Relaxed structures: NbMo2Pt

Films of NbMo2Pt with (110) faces were cut to different thicknesses. Each has the bulk's composition, and bare surfaces. Indices refer to the conventional cell of the ordered crystal (Ama2). On the cubic axes of the simpler crystal in which Nb and Mo aren't told apart, (110) is of the type {211}. The in-plane lattice was held at the bulk's, and all atoms relaxed.

NbMo2Pt (Ama2), relaxed in PBEsol:
{"group": "Ama2", "cell": {"a": 4.997, "b": 7.111, "c": 7.105}, "sites": [["Mo", "4a", 0, 0, 0.508], ["Mo", "4b", 0.25, 0.3802, 0.3718], ["Nb", "4b", 0.25, 0.1296, 0.1215], ["Pt", "4b", 0.25, 0.2573, 0.7487]]}

The (110) surface of NbMo2Pt (Ama2), 4.1 Å film, relaxed in r2SCAN:
16
Lattice="7.1519 0 0 0 8.7488 0 0 0 16.1098" pbc="T T F"
Pt 1.592 4.673 6.762
Nb 6.584 0.287 6.907
Mo 3.893 3.471 7.021
Mo 3.727 7.786 6.996
Pt 2.104 1.304 7.105
Nb 6.094 5.675 7.07
Mo 1.172 7.277 7.669
Mo 7.017 3 7.772
Mo 3.442 5.786 8.337
Mo 4.748 1.509 8.441
Nb 2.518 3.111 9.04
Pt 5.68 7.482 9.005
Mo 0.151 1 9.113
Mo 0.317 5.315 9.089
Nb 3.008 8.499 9.203
Pt 5.168 4.113 9.347

The (110) surface of NbMo2Pt (Ama2), 4.1 Å film, relaxed in PBEsol:
16
Lattice="7.105 0 0 0 8.6907 0 0 0 16.1098" pbc="T T F"
Pt 1.601 4.668 6.776
Nb 6.514 0.251 6.9
Mo 3.888 3.461 7.033
Mo 3.718 7.718 7.017
Pt 2.09 1.288 7.1
Nb 6.027 5.64 7.089
Mo 6.973 2.978 7.736
Mo 1.161 7.241 7.662
Mo 4.713 1.487 8.448
Mo 3.421 5.749 8.374
Nb 2.474 3.087 9.02
Pt 5.642 7.439 9.009
Mo 0.166 1.01 9.093
Mo 0.336 5.267 9.076
Nb 2.962 8.476 9.21
Pt 5.154 4.059 9.334

The (110) surface of NbMo2Pt (Ama2), 6.1 Å film, relaxed in r2SCAN:
24
Lattice="7.1519 0 0 0 8.7488 0 0 0 18.1542" pbc="T T F"
Nb 6.513 0.098 6.75
Mo 4.242 4.409 6.802
Pt 1.924 0.85 7.144
Pt 1.672 5.188 7.092
Mo 3.443 7.437 7.143
Mo 0.038 3.087 7.157
Nb 6.123 5.806 7.505
Mo 4.646 1.461 7.621
Nb 2.729 2.992 8.441
Mo 0.876 7.319 8.468
Pt 5.374 7.994 9.034
Mo 7.093 1.483 9.077
Pt 5.374 3.721 9.121
Mo 3.57 5.857 9.077
Mo 0.876 4.395 9.687
Nb 2.729 8.723 9.713
Mo 4.646 1.504 10.533
Nb 6.123 5.909 10.649
Pt 1.924 2.116 11.01
Mo 3.443 4.278 11.011
Mo 0.038 8.627 10.997
Pt 1.672 6.526 11.062
Nb 6.513 2.868 11.404
Mo 4.242 7.306 11.352

The (110) surface of NbMo2Pt (Ama2), 6.1 Å film, relaxed in PBEsol:
24
Lattice="7.105 0 0 0 8.6907 0 0 0 18.1542" pbc="T T F"
Nb 6.463 0.085 6.756
Mo 4.21 4.377 6.82
Pt 1.902 0.838 7.146
Pt 1.67 5.151 7.109
Mo 0.037 3.068 7.165
Mo 3.436 7.395 7.153
Nb 6.09 5.774 7.517
Mo 4.611 1.45 7.627
Nb 2.706 2.959 8.454
Mo 0.866 7.268 8.477
Pt 5.337 7.948 9.041
Mo 7.054 1.473 9.077
Pt 5.337 3.689 9.113
Mo 3.549 5.818 9.077
Mo 0.866 4.369 9.677
Nb 2.706 8.677 9.7
Mo 4.611 1.496 10.527
Nb 6.09 5.863 10.637
Pt 1.902 2.108 11.008
Mo 3.436 4.241 11.001
Pt 1.67 6.485 11.045
Mo 0.037 8.569 10.989
Mo 4.21 7.26 11.334
Nb 6.463 2.861 11.398

The (110) surface of NbMo2Pt (Ama2), 8.2 Å film, relaxed in r2SCAN:
32
Lattice="7.1519 0 0 0 8.7488 0 0 0 20.1985" pbc="T T F"
Nb 6.439 0.041 6.823
Mo 4.257 4.367 6.892
Pt 1.699 5.196 7.038
Pt 1.873 0.886 7.1
Mo 0.009 3.118 7.212
Mo 3.54 7.502 7.15
Nb 6.168 5.835 7.492
Mo 4.605 1.435 7.627
Mo 0.874 7.3 8.413
Nb 2.733 2.956 8.46
Mo 3.6 5.85 8.931
Mo 7.058 1.489 9.03
Pt 5.394 3.673 9.224
Pt 5.356 7.977 9.208
Mo 0.898 4.414 9.567
Nb 2.712 8.745 9.583
Mo 4.474 1.48 10.632
Nb 6.288 5.898 10.616
Pt 1.818 2.222 10.974
Pt 1.78 6.666 10.99
Mo 3.482 4.405 11.168
Mo 0.024 0.045 11.268
Nb 6.309 2.938 11.738
Mo 4.45 7.343 11.785
Mo 1.029 4.459 12.571
Nb 2.592 0.06 12.707
Mo 3.585 2.776 12.986
Mo 7.115 7.141 13.048
Pt 5.449 5.008 13.099
Pt 5.275 0.698 13.161
Mo 0.681 1.528 13.307
Nb 2.863 5.853 13.375

The (110) surface of NbMo2Pt (Ama2), 8.2 Å film, relaxed in PBEsol:
32
Lattice="7.105 0 0 0 8.6907 0 0 0 20.1985" pbc="T T F"
Nb 6.394 0.036 6.831
Mo 4.24 4.326 6.899
Pt 1.851 0.872 7.117
Pt 1.704 5.168 7.061
Mo 0.011 3.109 7.224
Mo 3.52 7.458 7.171
Nb 6.13 5.79 7.509
Mo 4.565 1.423 7.634
Mo 0.868 7.252 8.438
Nb 2.708 2.936 8.472
Mo 7.018 1.474 9.043
Mo 3.578 5.81 8.957
Pt 5.356 3.637 9.215
Pt 5.319 7.932 9.2
Nb 2.684 0.003 9.594
Mo 0.895 4.389 9.575
Mo 4.448 1.466 10.623
Nb 6.236 5.852 10.604
Pt 1.803 2.218 10.983
Pt 1.767 6.614 10.999
Mo 0.025 0.045 11.242
Mo 3.465 4.381 11.155
Nb 6.26 2.919 11.727
Mo 4.421 7.293 11.76
Mo 1.012 4.432 12.565
Nb 2.577 0.065 12.69
Mo 3.564 2.746 12.974
Mo 7.072 7.087 13.028
Pt 5.256 0.687 13.138
Pt 5.403 4.983 13.081
Mo 0.688 1.529 13.299
Nb 2.842 5.82 13.368

The (110) surface of NbMo2Pt (Ama2), 10.2 Å film, relaxed in r2SCAN:
40
Lattice="7.1519 0 0 0 8.7488 0 0 0 22.2429" pbc="T T F"
Nb 6.455 0.096 6.788
Mo 4.227 4.406 6.89
Pt 1.866 0.901 7.093
Pt 1.707 5.188 7.05
Mo 0.036 3.151 7.205
Mo 3.477 7.525 7.165
Nb 6.162 5.844 7.441
Mo 4.611 1.46 7.601
Nb 2.738 2.933 8.535
Mo 0.874 7.287 8.453
Mo 7.088 1.493 9.039
Mo 3.586 5.853 8.98
Pt 5.351 7.976 9.121
Pt 5.411 3.708 9.191
Mo 0.912 4.4 9.564
Nb 2.689 8.735 9.593
Mo 4.496 1.466 10.536
Nb 6.313 5.908 10.583
Mo 7.119 0.037 11.121
Pt 1.797 2.211 11.142
Mo 3.479 4.411 11.121
Pt 1.797 6.612 11.101
Nb 6.313 2.915 11.66
Mo 4.496 7.357 11.707
Nb 2.689 0.088 12.65
Mo 0.912 4.423 12.679
Pt 5.351 0.847 13.121
Pt 5.411 5.115 13.052
Mo 7.088 7.329 13.204
Mo 3.586 2.97 13.263
Nb 2.738 5.89 13.708
Mo 0.874 1.536 13.79
Mo 4.611 7.363 14.642
Nb 6.162 2.979 14.802
Mo 0.036 5.672 15.037
Mo 3.477 1.298 15.077
Pt 1.707 3.634 15.193
Pt 1.866 7.922 15.15
Mo 4.227 4.417 15.353
Nb 6.455 8.727 15.455

The (110) surface of NbMo2Pt (Ama2), 10.2 Å film, relaxed in PBEsol:
40
Lattice="7.105 0 0 0 8.6907 0 0 0 22.2429" pbc="T T F"
Nb 6.413 0.085 6.806
Mo 4.208 4.368 6.905
Pt 1.851 0.89 7.113
Pt 1.705 5.158 7.08
Mo 0.036 3.127 7.219
Mo 3.462 7.474 7.184
Nb 6.121 5.8 7.472
Mo 4.575 1.452 7.613
Mo 0.867 7.243 8.478
Nb 2.717 2.914 8.555
Mo 3.561 5.82 9.004
Mo 7.049 1.488 9.056
Pt 5.314 7.936 9.125
Pt 5.372 3.67 9.187
Mo 0.902 4.368 9.581
Nb 2.667 8.683 9.605
Mo 4.466 1.457 10.545
Nb 6.261 5.863 10.577
Mo 7.076 0.037 11.121
Pt 1.783 2.203 11.144
Mo 3.468 4.382 11.121
Pt 1.783 6.562 11.099
Nb 6.261 2.902 11.666
Mo 4.466 7.308 11.698
Nb 2.667 0.081 12.638
Mo 0.902 4.396 12.662
Pt 5.314 0.828 13.118
Pt 5.372 5.094 13.056
Mo 3.561 2.944 13.239
Mo 7.049 7.276 13.187
Nb 2.717 5.851 13.688
Mo 0.867 1.521 13.765
Mo 4.575 7.313 14.63
Nb 6.121 2.965 14.771
Mo 0.036 5.637 15.024
Mo 3.462 1.29 15.059
Pt 1.851 7.875 15.13
Pt 1.705 3.606 15.163
Mo 4.208 4.396 15.338
Nb 6.413 8.679 15.437
